Computed properties of Ba2SrLu4O9 (R32)

This crystal was derived from Ba3Lu4O9 (R32) by replacing 33.3% of the Ba by Sr in an ordered pattern.

Method
The geometry is from HSE06 (VASP, 520 eV cutoff) under symmetry constraints. Single-point runs followed with the hybrid DD-r2SCANH (VASP). Values from r2SCAN (VASP) and the machine-learned potential SevenNet-l3i5 follow a separate relaxation.

Computing times, on virtual CPUs of a shared Intel Xeon server
Method | k-points | One run
HSE06 (VASP) | 2×2×2 | 6.6 min on 16 CPUs
r2SCAN (VASP) | 5×5×5 | 5.8 min on 16 CPUs
DD-r2SCANH (VASP) | 3×3×3 | 18 min on 16 CPUs
SevenNet-l3i5 | n/a | 1.3 s on 1 CPU
One run is the wall time to compute the 16-atom cell from scratch, at fixed geometry with those k-points, plus any analysis of its bands, orbitals and charges, which differs between methods. One run of DD-r2SCANH (VASP) leaves out the run for its permittivity. Semilocal runs correct the energies, forces and stresses of HSE06 (VASP) for a coarse k-mesh, and a single run's time leaves them out.

DD-r2SCANH is a dielectric-dependent global hybrid on r2SCAN, whose share of exact exchange is 1/ε∞. By the cell's electronic permittivity in PBEsol, 1/ε∞ is 23.3%. The HSE06 k-mesh is coarse, which can put its gap about 0.1 eV off.

Properties
Property | Method and value
Band gap (eV) | HSE06 gives 4.72, r2SCAN gives 3.57, DD-r2SCANH gives 5.59
Formation energy (eV/atom) | HSE06 gives −3.315, r2SCAN gives −3.502, SevenNet-l3i5 gives −3.266
Volume per atom (Å³) | HSE06 gives 16.07, r2SCAN gives 16.00, SevenNet-l3i5 gives 16.10
Bulk modulus (GPa) | SevenNet-l3i5 gives 109
Harmonic-mean electron mass (m_e) | r2SCAN gives 0.522
Harmonic-mean hole mass (m_e) | r2SCAN gives 1.04

In HSE06 the gap is direct; the valence edge is mainly O p.

Stability
At 0 K, SevenNet-l3i5 finds it unstable, with imaginary vibration at the zone centre (down to 55i cm⁻¹). Its HSE06 energy of mixing from Ba3Lu4O9 and Sr3Lu4O9 in the R32 structure is +14 meV/atom.

Structure
Trigonal, R32 (No. 155, hexagonal axes), with a = 5.974 Å, c = 24.947 Å
O 9d (0, 0.5856, 0), 18f (0.3476, 0.1157, 0.1103)
Sr 3a (0, 0, 0)
Ba 6c (0, 0, 0.4179)
Lu 6c (0, 0, 0.1568), 6c (0, 0, 0.2825)

Ba has 6 O at 2.72 to 2.77 Å; Sr has 3 O at 2.48 Å; Lu has 6 O at 2.17 to 2.36 Å.